Relaxed structures: BaSrMgIn

In BaSrMgIn, one Mg atom in 8 was replaced by Zn or Ag. All runs used one cell of 32 atoms, in which the atoms and the lattice relaxed.

BaSrMgIn (F-43m), relaxed in PBEsol:
{"group": "F-43m", "cell": {"a": 8.251}, "sites": [["Ba", "4a", 0, 0, 0], ["In", "4c", 0.25, 0.25, 0.25], ["Mg", "4d", 0.25, 0.25, 0.75], ["Sr", "4b", 0, 0, 0.5]]}

BaSrMgIn (F-43m), relaxed in HSE06:
{"group": "F-43m", "cell": {"a": 8.42}, "sites": [["Ba", "4a", 0, 0, 0], ["In", "4c", 0.25, 0.25, 0.25], ["Mg", "4d", 0.25, 0.25, 0.75], ["Sr", "4b", 0, 0, 0.5]]}

Zn substituting for Mg in BaSrMgIn (F-43m), 1 in 8, relaxed in r2SCAN:
{"group": "F-43m", "cell": {"a": 16.754}, "sites": [["Ba", "16e", 0.1243, 0.1243, 0.1243], ["Ba", "16e", 0.1284, 0.1284, 0.6284], ["In", "4a", 0, 0, 0], ["In", "4b", 0, 0, 0.5], ["In", "24g", 0.0042, 0.25, 0.25], ["Mg", "4c", 0.25, 0.25, 0.25], ["Mg", "24f", 0, 0, 0.2498], ["Sr", "16e", 0.1243, 0.1243, 0.3757], ["Sr", "16e", 0.1286, 0.1286, 0.8714], ["Zn", "4d", 0.25, 0.25, 0.75]]}

Zn substituting for Mg in BaSrMgIn (F-43m), 1 in 8, relaxed in PBEsol:
{"group": "F-43m", "cell": {"a": 16.439}, "sites": [["Ba", "16e", 0.1243, 0.1243, 0.1243], ["Ba", "16e", 0.1284, 0.1284, 0.6284], ["In", "4a", 0, 0, 0], ["In", "4b", 0, 0, 0.5], ["In", "24g", 0.0041, 0.25, 0.25], ["Mg", "4c", 0.25, 0.25, 0.25], ["Mg", "24f", 0, 0, 0.2498], ["Sr", "16e", 0.1243, 0.1243, 0.3757], ["Sr", "16e", 0.1287, 0.1287, 0.8713], ["Zn", "4d", 0.25, 0.25, 0.75]]}

Zn substituting for Mg in BaSrMgIn (F-43m), 1 in 8, relaxed in HSE06:
{"group": "F-43m", "cell": {"a": 16.794}, "sites": [["Ba", "16e", 0.1245, 0.1245, 0.1245], ["Ba", "16e", 0.1279, 0.1279, 0.6279], ["In", "4a", 0, 0, 0], ["In", "4b", 0, 0, 0.5], ["In", "24g", 0.0038, 0.25, 0.25], ["Mg", "4c", 0.25, 0.25, 0.25], ["Mg", "24f", 0, 0, 0.2498], ["Sr", "16e", 0.1245, 0.1245, 0.3755], ["Sr", "16e", 0.1278, 0.1278, 0.8722], ["Zn", "4d", 0.25, 0.25, 0.75]]}

Ag substituting for Mg in BaSrMgIn (F-43m), 1 in 8, relaxed in r2SCAN:
{"group": "F-43m", "cell": {"a": 16.752}, "sites": [["Ag", "4d", 0.25, 0.25, 0.75], ["Ba", "16e", 0.124, 0.124, 0.124], ["Ba", "16e", 0.1281, 0.1281, 0.6281], ["In", "4a", 0, 0, 0], ["In", "4b", 0, 0, 0.5], ["In", "24g", 0.0062, 0.25, 0.25], ["Mg", "4c", 0.25, 0.25, 0.25], ["Mg", "24f", 0, 0, 0.2494], ["Sr", "16e", 0.1244, 0.1244, 0.3756], ["Sr", "16e", 0.1298, 0.1298, 0.8702]]}

Ag substituting for Mg in BaSrMgIn (F-43m), 1 in 8, relaxed in PBEsol:
{"group": "F-43m", "cell": {"a": 16.438}, "sites": [["Ag", "4d", 0.25, 0.25, 0.75], ["Ba", "16e", 0.1241, 0.1241, 0.1241], ["Ba", "16e", 0.1282, 0.1282, 0.6282], ["In", "4a", 0, 0, 0], ["In", "4b", 0, 0, 0.5], ["In", "24g", 0.006, 0.25, 0.25], ["Mg", "4c", 0.25, 0.25, 0.25], ["Mg", "24f", 0, 0, 0.2495], ["Sr", "16e", 0.1243, 0.1243, 0.3757], ["Sr", "16e", 0.1301, 0.1301, 0.8699]]}

Ag substituting for Mg in BaSrMgIn (F-43m), 1 in 8, relaxed in HSE06:
{"group": "F-43m", "cell": {"a": 16.794}, "sites": [["Ag", "4d", 0.25, 0.25, 0.75], ["Ba", "16e", 0.1242, 0.1242, 0.1242], ["Ba", "16e", 0.1274, 0.1274, 0.6274], ["In", "4a", 0, 0, 0], ["In", "4b", 0, 0, 0.5], ["In", "24g", 0.0058, 0.25, 0.25], ["Mg", "4c", 0.25, 0.25, 0.25], ["Mg", "24f", 0, 0, 0.2494], ["Sr", "16e", 0.1246, 0.1246, 0.3754], ["Sr", "16e", 0.1291, 0.1291, 0.8709]]}
